Relaxed structures: Sr5Ca2

Films of Sr5Ca2 were cut with (001), (010) or (110) faces. Each has the bulk's composition, and bare surfaces. Indices refer to the conventional cell of the ordered crystal (C2/m). On the cubic axes of the simpler crystal in which Ca and Sr aren't told apart, (001) is of the type {210}, (010) is of the type {100} and (110) is of the type {731}. The in-plane lattice was held at the bulk's, and all atoms relaxed.

Sr5Ca2 (C2/m), relaxed in PBEsol:
{"group": "C2/m", "cell": {"a": 12.945, "b": 5.777, "c": 9.172, "beta": 98.28}, "sites": [["Ca", "4i", 0.0715, 0.5, 0.7103], ["Sr", "2a", 0, 0, 0], ["Sr", "4i", 0.1407, 0, 0.4292], ["Sr", "4i", 0.214, 0.5, 0.143]]}

Sr5Ca2 (C2/m), relaxed in r2SCAN+D4:
{"group": "C2/m", "cell": {"a": 13.266, "b": 5.913, "c": 9.392, "beta": 98.25}, "sites": [["Ca", "4i", 0.0718, 0.5, 0.7099], ["Sr", "2a", 0, 0, 0], ["Sr", "4i", 0.1403, 0, 0.4292], ["Sr", "4i", 0.2139, 0.5, 0.1429]]}

The (001) surface of Sr5Ca2 (C2/m), 9.1 Å film, relaxed in r2SCAN:
7
Lattice="7.2891 0.0108 0 -2.4208 5.4142 0 0 0 20.7707" pbc="T T F"
Sr 2.68 4.447 6.368
Ca -1.111 2.751 7.9
Sr 2.445 1.093 8.954
Sr 3.641 4.876 10.385
Sr -0.03 3.235 11.816
Ca 3.526 1.576 12.871
Sr 4.603 5.306 14.403

The (001) surface of Sr5Ca2 (C2/m), 9.1 Å film, relaxed in PBEsol:
7
Lattice="7.088 0.0048 0 -2.3582 5.2743 0 0 0 20.7707" pbc="T T F"
Sr 2.579 4.317 6.434
Ca -1.105 2.67 7.966
Sr 2.369 1.059 8.989
Sr 3.537 4.746 10.385
Sr -0.024 3.153 11.781
Ca 3.45 1.543 12.805
Sr 4.496 5.174 14.336

The (001) surface of Sr5Ca2 (C2/m), 9.1 Å film, relaxed in r2SCAN+D4:
7
Lattice="7.2622 0.0087 0 -2.4134 5.3977 0 0 0 20.7707" pbc="T T F"
Sr 2.676 4.435 6.364
Ca -1.101 2.746 7.899
Sr 2.44 1.091 8.954
Sr 3.627 4.86 10.385
Sr -0.035 3.223 11.817
Ca 3.505 1.567 12.871
Sr 4.577 5.285 14.407

The (010) surface of Sr5Ca2 (C2/m), 8.7 Å film, relaxed in r2SCAN:
21
Lattice="9.4201 0.0003 0 -1.9058 13.1802 0 0 0 18.7901" pbc="T T F"
Sr 0.857 2.693 6.378
Sr 6.658 10.488 6.378
Sr 4.669 4.68 6.481
Sr -0.953 6.59 6.499
Sr 2.845 8.501 6.481
Ca 6.483 0.932 6.643
Ca 1.031 12.249 6.643
Sr 0 0 9.395
Sr 3.704 1.887 9.395
Sr 7.532 3.763 9.395
Ca 1.889 5.628 9.395
Ca 5.625 7.553 9.395
Sr -0.018 9.418 9.395
Sr 3.811 11.293 9.395
Ca 6.483 0.932 12.147
Ca 1.031 12.249 12.147
Sr 4.669 4.68 12.309
Sr -0.953 6.59 12.291
Sr 2.845 8.501 12.309
Sr 0.857 2.693 12.412
Sr 6.658 10.488 12.412

The (010) surface of Sr5Ca2 (C2/m), 8.7 Å film, relaxed in PBEsol:
21
Lattice="9.1712 -0.0026 0 -1.8596 12.811 0 0 0 18.7901" pbc="T T F"
Sr 0.842 2.631 6.445
Sr 6.47 10.178 6.445
Sr 4.551 4.548 6.539
Sr 2.76 8.26 6.539
Sr -0.93 6.406 6.56
Ca 6.32 0.905 6.688
Ca 0.991 11.904 6.688
Sr 0 0 9.395
Sr 3.612 1.835 9.395
Sr 7.329 3.654 9.395
Ca 1.836 5.473 9.395
Ca 5.475 7.335 9.395
Sr -0.018 9.155 9.395
Sr 3.699 10.974 9.395
Ca 6.32 0.905 12.102
Ca 0.991 11.904 12.102
Sr -0.93 6.406 12.23
Sr 0.842 2.631 12.345
Sr 4.551 4.548 12.251
Sr 2.76 8.26 12.251
Sr 6.47 10.178 12.345

The (010) surface of Sr5Ca2 (C2/m), 8.7 Å film, relaxed in r2SCAN+D4:
21
Lattice="9.3917 -0.0012 0 -1.9021 13.1295 0 0 0 18.7901" pbc="T T F"
Sr 0.854 2.682 6.374
Sr 6.635 10.446 6.374
Sr 4.655 4.661 6.478
Sr -0.951 6.565 6.495
Sr 2.834 8.467 6.478
Ca 6.463 0.929 6.642
Ca 1.027 12.2 6.642
Sr 0 0 9.395
Sr 3.691 1.881 9.395
Sr 7.51 3.749 9.395
Ca 1.884 5.607 9.395
Ca 5.606 7.521 9.395
Sr -0.021 9.38 9.395
Sr 3.798 11.247 9.395
Ca 6.463 0.929 12.148
Ca 1.027 12.2 12.148
Sr 4.655 4.661 12.312
Sr -0.951 6.565 12.295
Sr 2.834 8.467 12.312
Sr 0.854 2.682 12.416
Sr 6.635 10.446 12.416

The (110) surface of Sr5Ca2 (C2/m), 10.6 Å film, relaxed in r2SCAN:
14
Lattice="9.4201 0.0003 0 -0.9529 7.2265 0 0 0 22.798" pbc="T T F"
Ca 2.926 0.146 6.645
Sr 7.477 5.885 7.077
Sr 3.807 4.035 8.012
Sr 0.026 2.475 8.632
Sr 5.688 0.722 9.506
Sr 0.894 6.251 10.226
Ca 6.583 4.531 10.996
Ca 2.837 2.819 11.802
Sr 8.527 1.098 12.572
Sr 3.732 6.627 13.292
Sr -0.026 4.874 14.166
Sr 5.613 3.314 14.786
Sr 1.943 1.464 15.721
Ca 6.494 7.203 16.153

The (110) surface of Sr5Ca2 (C2/m), 10.6 Å film, relaxed in PBEsol:
14
Lattice="9.1712 -0.0024 0 -0.9298 7.0268 0 0 0 22.798" pbc="T T F"
Ca 2.865 0.186 6.725
Sr 7.276 5.715 7.164
Sr 3.694 3.953 8.104
Sr 0.023 2.404 8.712
Sr 5.536 0.719 9.556
Sr 0.876 6.085 10.246
Ca 6.415 4.406 11.002
Ca 2.755 2.737 11.796
Sr 8.293 1.058 12.552
Sr 3.634 6.425 13.242
Sr -0.025 4.742 14.086
Sr 5.476 3.19 14.694
Sr 1.893 1.428 15.634
Ca 6.304 6.957 16.073

The (110) surface of Sr5Ca2 (C2/m), 10.6 Å film, relaxed in r2SCAN+D4:
14
Lattice="9.3917 -0.0011 0 -0.9511 7.1997 0 0 0 22.798" pbc="T T F"
Ca 2.921 0.14 6.644
Sr 7.447 5.861 7.072
Sr 3.796 4.012 8.019
Sr 0.023 2.465 8.633
Sr 5.672 0.714 9.511
Sr 0.888 6.229 10.225
Ca 6.564 4.511 10.997
Ca 2.826 2.81 11.801
Sr 8.503 1.092 12.573
Sr 3.719 6.606 13.287
Sr -0.023 4.856 14.165
Sr 5.595 3.308 14.779
Sr 1.944 1.46 15.726
Ca 6.47 7.181 16.154
